Computed properties of Co2FeAl4 (I4mm)

This crystal was built from Co2PtNi4 (Imm2; itself made from Ni by substitution) by replacing Ni by Al, then replacing Pt by Fe.

Our DFT code relaxed the cell in r2SCAN, with our DFT code's soft PAW datasets, plane waves to 500 eV, Gaussian smearing of 0.1 eV. A copy was also relaxed with PBEsol (our DFT code) and the machine-learned potential MACE-MPA-0.

Computing times, on virtual CPUs of a shared AMD EPYC server
Method | k-points | One run
r2SCAN (our DFT code) | 12×12×12 | 3.9 min on 2 CPUs
PBEsol (our DFT code) | 12×12×12 | 2.7 min on 1 CPU
r2SCAN+SOC (VASP) | 12×12×12 | not given
r2SCAN+rVV10 (our DFT code) | 12×12×12 | 3.4 min on 4 CPUs
MACE-MPA-0 | n/a | under 1 s on 1 CPU
One run is the wall time to compute the 7-atom cell from scratch, at fixed geometry with those k-points, plus any analysis of its bands, orbitals and charges, which differs between methods.

The cell's proportions changed by 65% as it relaxed. r2SCAN tends to overstate a metal's moments. Bulk Co2FeAl4 was computed with parallel spins. At its relaxed geometry under PBEsol, one antiparallel start ends within 15 meV per magnetic atom, so the true order is left open. That test may not hold for r2SCAN, which finds much larger moments.

Method | Formation energy (eV/atom) | Spin moment per atom (μB) | Volume per atom (Å³) | Bulk modulus (GPa)
r2SCAN | −0.238 | 0.50 | 13.04 | 127
PBEsol | −0.279 | 0.40 | 12.81 | 126
MACE-MPA-0 | −0.276 | n/a | 13.15 | 108

It has no band gap in r2SCAN. OFR2 in the program VASP has no result, as it failed a test of convergence. The hybrid HSE06 in our DFT code has no result, as its electronic state failed the program's own checks.

At 0 K, PBEsol finds no imaginary vibration at the zone centre.

data_Co2FeAl4
_symmetry_space_group_name_H-M 'I4mm'
_symmetry_Int_Tables_number 107
_cell_length_a 2.771
_cell_length_b 2.771
_cell_length_c 23.775
_cell_angle_alpha 90
_cell_angle_beta 90
_cell_angle_gamma 90
loop_
_atom_site_label
_atom_site_fract_x
_atom_site_fract_y
_atom_site_fract_z
Co1 0 0 0.8702
Co2 0 0 0.5606
Al1 0 0 0.9987
Al2 0 0 0.3051
Al3 0 0 0.7143
Al4 0 0 0.1228
Fe1 0 0 0.4282